Relaxed structures: Hf3NbTi2C6

Biaxial strain was applied to Hf3NbTi2C6 in the (001) plane. Positive strain is tensile. Indices refer to the conventional cell of the ordered crystal (C2/m). On the hexagonal axes of the simpler crystal in which Ti and Nb aren't told apart, (001) is of the type {0001}. The atoms and the rest of the lattice relaxed, so that the only stress is the imposed one.

Hf3NbTi2C6 (C2/m), -0.5% biaxial strain in the (001) plane, relaxed in PBE (VASP):
{"group": "C2/m", "cell": {"a": 16.524, "b": 3.183, "c": 5.543, "beta": 109.33}, "sites": [["C", "4i", 0.0832, 0.5, 0.7416], ["C", "4i", 0.085, 0, 0.2609], ["C", "4i", 0.2484, 0, 0.7366], ["Hf", "2b", 0, 0.5, 0], ["Hf", "4i", 0.1673, 0, 0.0016], ["Nb", "2c", 0, 0, 0.5], ["Ti", "4i", 0.1681, 0.5, 0.5007]]}

Hf3NbTi2C6 (C2/m), +0.5% biaxial strain in the (001) plane, relaxed in PBE (VASP):
{"group": "C2/m", "cell": {"a": 16.639, "b": 3.215, "c": 5.523, "beta": 109.11}, "sites": [["C", "4i", 0.0831, 0.5, 0.4245], ["C", "4i", 0.0849, 0, 0.9091], ["C", "4i", 0.2485, 0, 0.76], ["Hf", "2b", 0, 0.5, 0], ["Hf", "4i", 0.1672, 0, 0.3329], ["Nb", "2c", 0, 0, 0.5], ["Ti", "4i", 0.1681, 0.5, 0.8354]]}

Hf3NbTi2C6 (C2/m), +1% biaxial strain in the (001) plane, relaxed in PBE (VASP):
{"group": "C2/m", "cell": {"a": 16.673, "b": 3.231, "c": 5.514, "beta": 108.76}, "sites": [["C", "4i", 0.0831, 0.5, 0.4243], ["C", "4i", 0.0848, 0, 0.9091], ["C", "4i", 0.2485, 0, 0.7599], ["Hf", "2b", 0, 0.5, 0], ["Hf", "4i", 0.1672, 0, 0.3329], ["Nb", "2c", 0, 0, 0.5], ["Ti", "4i", 0.1681, 0.5, 0.8354]]}

Hf3NbTi2C6 (C2/m), +1% biaxial strain in the (001) plane, other dimensions held, relaxed in PBE (VASP):
{"group": "C2/m", "cell": {"a": 16.707, "b": 3.231, "c": 5.54, "beta": 109.0}, "sites": [["C", "4i", 0.083, 0.5, 0.4242], ["C", "4i", 0.0848, 0, 0.9091], ["C", "4i", 0.2485, 0, 0.7598], ["Hf", "2b", 0, 0.5, 0], ["Hf", "4i", 0.1672, 0, 0.3329], ["Nb", "2c", 0, 0, 0.5], ["Ti", "4i", 0.1681, 0.5, 0.8355]]}
